Relaxed structures: CaCoNiSi2

In CaCoNiSi2, every Si atom was replaced by Ga, Ge or Pb. Each began in the structure of CaCoNiSi2, and the atoms and the lattice relaxed within its symmetry.

CaCoNiSi2 (P42/mmc), relaxed in PBEsol (VASP):
{"group": "P4_2/mmc", "cell": {"a": 3.886, "c": 9.726}, "sites": [["Ca", "2c", 0, 0.5, 0], ["Co", "2e", 0, 0, 0.25], ["Ni", "2f", 0.5, 0.5, 0.25], ["Si", "4i", 0, 0.5, 0.3704]]}

CaCoNiGa2 (P42/mmc), relaxed in PBEsol (VASP):
{"group": "P4_2/mmc", "cell": {"a": 3.94, "c": 10.355}, "sites": [["Ca", "2c", 0, 0.5, 0], ["Co", "2e", 0, 0, 0.25], ["Ga", "4i", 0, 0.5, 0.3719], ["Ni", "2f", 0.5, 0.5, 0.25]]}

CaCoNiGe2 (P42/mmc), spin-polarized, relaxed in PBEsol (VASP):
{"group": "P4_2/mmc", "cell": {"a": 3.963, "c": 10.112}, "sites": [["Ca", "2c", 0, 0.5, 0], ["Co", "2e", 0, 0, 0.25], ["Ge", "4i", 0, 0.5, 0.3702], ["Ni", "2f", 0.5, 0.5, 0.25]]}

CaCoNiPb2 (P42/mmc), spin-polarized, unstable to distortion according to a learned potential, relaxed in PBEsol (VASP):
{"group": "P4_2/mmc", "cell": {"a": 4.312, "c": 11.43}, "sites": [["Ca", "2c", 0, 0.5, 0], ["Co", "2e", 0, 0, 0.25], ["Ni", "2f", 0.5, 0.5, 0.25], ["Pb", "4i", 0, 0.5, 0.3678]]}

CaCoNiGa2 (P42/mmc), held on the lattice of CaCoNiSi2, relaxed in r2SCAN (VASP):
{"group": "P4_2/mmc", "cell": {"a": 3.908, "c": 9.782}, "sites": [["Ca", "2c", 0, 0.5, 0], ["Co", "2e", 0, 0, 0.25], ["Ga", "4i", 0, 0.5, 0.3725], ["Ni", "2f", 0.5, 0.5, 0.25]]}

CaCoNiGa2 (P42/mmc), held on the lattice of CaCoNiSi2, relaxed in PBEsol (VASP):
{"group": "P4_2/mmc", "cell": {"a": 3.887, "c": 9.725}, "sites": [["Ca", "2c", 0, 0.5, 0], ["Co", "2e", 0, 0, 0.25], ["Ga", "4i", 0, 0.5, 0.3739], ["Ni", "2f", 0.5, 0.5, 0.25]]}
